Relaxed structures: LaNi2Si2

Films of LaNi2Si2 with (100) faces were cut to different thicknesses. Each has the bulk's composition, and bare surfaces. Indices refer to the conventional cell of the ordered crystal (I4/mmm). The in-plane lattice was held at the bulk's, and all atoms relaxed.

The (100) surface of LaNi2Si2 (I4/mmm), 4.1 Å film, relaxed in PBEsol (VASP):
10
Lattice="9.5524 0 0 0 4.0759 0 0 0 15.0392" pbc="T T F"
Si 1.229 2.038 6.371
Si 8.323 2.038 6.371
La 4.776 2.038 6.639
Ni 2.179 0 6.826
Ni 7.373 0 6.826
Ni 2.597 2.038 8.213
Ni 6.955 2.038 8.213
La 0 0 8.4
Si 3.547 0 8.669
Si 6.006 0 8.669

The (100) surface of LaNi2Si2 (I4/mmm), 6.1 Å film, relaxed in PBEsol (VASP):
15
Lattice="9.5524 0 0 0 4.0759 0 0 0 17.0785" pbc="T T F"
La 4.776 2.038 6.43
Si 1.351 2.038 6.491
Si 8.201 2.038 6.491
Ni 2.296 0 6.761
Ni 7.256 0 6.761
La 0 0 8.539
Si 3.604 0 8.539
Si 5.948 0 8.539
Ni 2.457 2.038 8.539
Ni 7.095 2.038 8.539
Ni 2.296 0 10.318
Ni 7.256 0 10.318
Si 1.351 2.038 10.587
La 4.776 2.038 10.649
Si 8.201 2.038 10.587

The (100) surface of LaNi2Si2 (I4/mmm), 8.2 Å film, relaxed in PBEsol (VASP):
20
Lattice="9.5524 0 0 0 4.0759 0 0 0 19.1177" pbc="T T F"
Si 1.428 2.038 6.457
La 4.776 2.038 6.512
Si 8.124 2.038 6.457
Ni 2.371 0 6.776
Ni 7.182 0 6.776
La 0 0 8.372
Ni 2.456 2.038 8.524
Ni 7.096 2.038 8.524
Si 3.575 0 8.659
Si 5.977 0 8.659
Si 1.201 2.038 10.459
Si 8.351 2.038 10.459
Ni 2.32 0 10.594
Ni 7.233 0 10.594
La 4.776 2.038 10.746
Ni 2.406 2.038 12.341
Ni 7.147 2.038 12.341
La 0 0 12.606
Si 3.348 0 12.66
Si 6.204 0 12.66
